Relaxed structures: MnCr2S4

One point defect at a time was put into MnCr2S4: S vacancy (4-fold site); Cr vacancy; Mn interstitial. The perfect cell has 28 atoms. Its lattice was held, and the atoms relaxed.

MnCr2S4 (P-1), spin-polarized, relaxed in PBEsol:
{"group": "P-1", "cell": {"a": 3.352, "b": 5.871, "c": 6.458, "alpha": 115.27, "beta": 104.89, "gamma": 91.14}, "sites": [["Cr", "2i", 0.2803, 0.2816, 0.5125], ["Mn", "1a", 0, 0, 0], ["S", "2i", 0.0962, 0.4553, 0.2442], ["S", "2i", 0.3554, 0.0246, 0.7222]]}

A neutral S vacancy (4-fold site) in MnCr2S4 (P-1), 28-atom cell, spin-polarized, relaxed in PBEsol:
27
Lattice="-6.3887 1.7259 0.112 3.5806 5.0361 5.1201 2.7024 6.6455 -5.1355" pbc="T T T"
S 0.591 6.734 -4.041
Cr -1.067 8.348 -3.86
S -2.814 6.723 -3.477
S -0.835 5.037 -1.506
S -1.075 8.326 -1.451
S -0.925 11.757 -1.461
Cr -2.606 3.413 -1.156
Cr 3.778 8.42 -1.226
Cr -2.552 6.5 -1.082
S 2.013 9.91 -1.052
S -4.291 5.014 -0.994
Mn -6.321 1.801 0.056
Mn -0.06 3.237 0.051
Mn -0.14 10.02 0.096
Mn -0.112 6.801 0.171
S -2.212 3.449 1.141
S 4.081 8.409 1.057
S -2.23 6.835 1.164
Cr 2.52 10.198 1.209
Cr -3.805 5.175 1.272
Cr 2.525 6.684 1.251
S 0.825 5.038 1.518
S 0.941 1.683 1.554
S 0.897 8.419 1.575
S 2.58 6.68 3.611
Cr 0.966 4.853 3.958
S -0.574 6.67 4.11

A neutral Cr vacancy in MnCr2S4 (P-1), 28-atom cell, spin-polarized, relaxed in PBEsol:
27
Lattice="-6.3887 1.7259 0.112 3.5806 5.0361 5.1201 2.7024 6.6455 -5.1355" pbc="T T T"
S 0.547 6.726 -4.026
Cr -1.063 8.407 -3.898
S -2.781 6.739 -3.5
S -0.984 5.025 -1.49
S -0.979 8.367 -1.468
S -1.009 11.71 -1.44
Cr 3.649 8.22 -1.2
Cr -2.64 3.259 -1.132
S 2.039 6.612 -1.073
S 2.065 9.963 -1.063
S -4.223 5.007 -0.979
Cr -2.696 6.754 -1.036
Mn -0.011 0.037 0.008
Mn -0.032 3.345 0.052
Mn 0.047 6.664 0.128
Mn -0.174 10.069 0.202
S 4.063 8.385 1.021
S -2.179 3.434 1.13
S -2.084 6.788 1.139
Cr -3.708 5.186 1.25
Cr 2.541 10.09 1.187
S 0.933 1.705 1.512
S 0.856 4.955 1.518
S 0.799 8.446 1.566
S 2.715 6.71 3.657
Cr 0.972 4.977 3.954
S -0.665 6.647 4.088

A neutral Mn interstitial in MnCr2S4 (P-1), 28-atom cell, spin-polarized, relaxed in PBEsol:
29
Lattice="-6.3887 1.7259 0.112 3.5806 5.0361 5.1201 2.7024 6.6455 -5.1355" pbc="T T T"
S 0.621 6.761 -3.96
Cr -1.085 8.296 -3.81
S -2.803 6.682 -3.517
S -0.902 5.023 -1.486
S -1.045 8.345 -1.456
S -0.984 11.725 -1.433
Cr -2.647 3.427 -1.206
Cr 3.683 8.322 -1.195
Cr -2.686 6.534 -1.122
S 2.143 6.586 -1.056
S -4.348 4.971 -1.011
S 2.006 9.946 -1.02
Mn 0.024 0.11 0.002
Mn -0.053 3.212 -0.009
Mn 0 6.774 0.026
Mn -0.11 10.013 0.043
S -2.198 3.403 1.117
S 4.159 8.462 1.07
Cr -3.817 5.168 1.223
S -2.175 6.802 1.157
Cr 2.573 6.782 1.213
Cr 2.579 10.211 1.227
S 0.962 1.705 1.553
S 0.873 5.048 1.59
S 0.879 8.445 1.555
Mn -1.36 5.037 2.596
S 2.569 6.683 3.599
Cr 0.988 4.916 4.06
S -0.632 6.696 4.129
